Relaxed structures: PtNi7

In PtNi7, every Pt atom was replaced by Li, Ir or Au. Each began in the structure of PtNi7, and the atoms and the lattice relaxed within its symmetry.

PtNi7 (Fm-3m), spin-polarized, relaxed in r2SCAN (our DFT code):
{"group": "Fm-3m", "cell": {"a": 7.118}, "sites": [["Ni", "4a", 0, 0, 0], ["Ni", "24d", 0, 0.25, 0.25], ["Pt", "4b", 0, 0, 0.5]]}

PtNi7 (Fm-3m), spin-polarized, relaxed in AM05 (VASP):
{"group": "Fm-3m", "cell": {"a": 7.067}, "sites": [["Ni", "4a", 0, 0, 0], ["Ni", "24d", 0, 0.25, 0.25], ["Pt", "4b", 0, 0, 0.5]]}

PtNi7 (Fm-3m), spin-polarized, relaxed in HSE06 (our DFT code) (doubtful):
{"group": "Fm-3m", "cell": {"a": 7.257}, "sites": [["Ni", "4a", 0, 0, 0], ["Ni", "24d", 0, 0.25, 0.25], ["Pt", "4b", 0, 0, 0.5]]}

LiNi7 (Fm-3m), spin-polarized, relaxed in PBEsol (our DFT code):
{"group": "Fm-3m", "cell": {"a": 6.913}, "sites": [["Li", "4b", 0, 0, 0.5], ["Ni", "4a", 0, 0, 0], ["Ni", "24d", 0, 0.25, 0.25]]}

LiNi7 (Fm-3m), spin-polarized, relaxed in AM05 (VASP):
{"group": "Fm-3m", "cell": {"a": 6.908}, "sites": [["Li", "4b", 0, 0, 0.5], ["Ni", "4a", 0, 0, 0], ["Ni", "24d", 0, 0.25, 0.25]]}

LiNi7 (Fm-3m), spin-polarized, relaxed in HSE06 (our DFT code):
{"group": "Fm-3m", "cell": {"a": 7.056}, "sites": [["Li", "4b", 0, 0, 0.5], ["Ni", "4a", 0, 0, 0], ["Ni", "24d", 0, 0.25, 0.25]]}

IrNi7 (Fm-3m), spin-polarized, relaxed in AM05 (VASP):
{"group": "Fm-3m", "cell": {"a": 7.036}, "sites": [["Ir", "4b", 0, 0, 0.5], ["Ni", "4a", 0, 0, 0], ["Ni", "24d", 0, 0.25, 0.25]]}

AuNi7 (Fm-3m), spin-polarized, relaxed in r2SCAN (our DFT code):
{"group": "Fm-3m", "cell": {"a": 7.173}, "sites": [["Au", "4b", 0, 0, 0.5], ["Ni", "4a", 0, 0, 0], ["Ni", "24d", 0, 0.25, 0.25]]}

AuNi7 (Fm-3m), spin-polarized, relaxed in AM05 (VASP):
{"group": "Fm-3m", "cell": {"a": 7.11}, "sites": [["Au", "4b", 0, 0, 0.5], ["Ni", "4a", 0, 0, 0], ["Ni", "24d", 0, 0.25, 0.25]]}

AuNi7 (Fm-3m), spin-polarized, relaxed in HSE06 (our DFT code) (doubtful):
{"group": "Fm-3m", "cell": {"a": 7.326}, "sites": [["Au", "4b", 0, 0, 0.5], ["Ni", "4a", 0, 0, 0], ["Ni", "24d", 0, 0.25, 0.25]]}

LiNi7 (Fm-3m), held on the lattice of PtNi7, spin-polarized, relaxed in r2SCAN (our DFT code):
{"group": "Fm-3m", "cell": {"a": 7.118}, "sites": [["Li", "4b", 0, 0, 0.5], ["Ni", "4a", 0, 0, 0], ["Ni", "24d", 0, 0.25, 0.25]]}

LiNi7 (Fm-3m), held on the lattice of PtNi7, spin-polarized, relaxed in PBEsol (our DFT code):
{"group": "Fm-3m", "cell": {"a": 7.079}, "sites": [["Li", "4b", 0, 0, 0.5], ["Ni", "4a", 0, 0, 0], ["Ni", "24d", 0, 0.25, 0.25]]}

LiNi7 (Fm-3m), held on the lattice of PtNi7, spin-polarized, relaxed in AM05 (VASP):
{"group": "Fm-3m", "cell": {"a": 7.067}, "sites": [["Li", "4b", 0, 0, 0.5], ["Ni", "4a", 0, 0, 0], ["Ni", "24d", 0, 0.25, 0.25]]}

LiNi7 (Fm-3m), held on the lattice of PtNi7, spin-polarized, relaxed in HSE06 (our DFT code):
{"group": "Fm-3m", "cell": {"a": 7.257}, "sites": [["Li", "4b", 0, 0, 0.5], ["Ni", "4a", 0, 0, 0], ["Ni", "24d", 0, 0.25, 0.25]]}
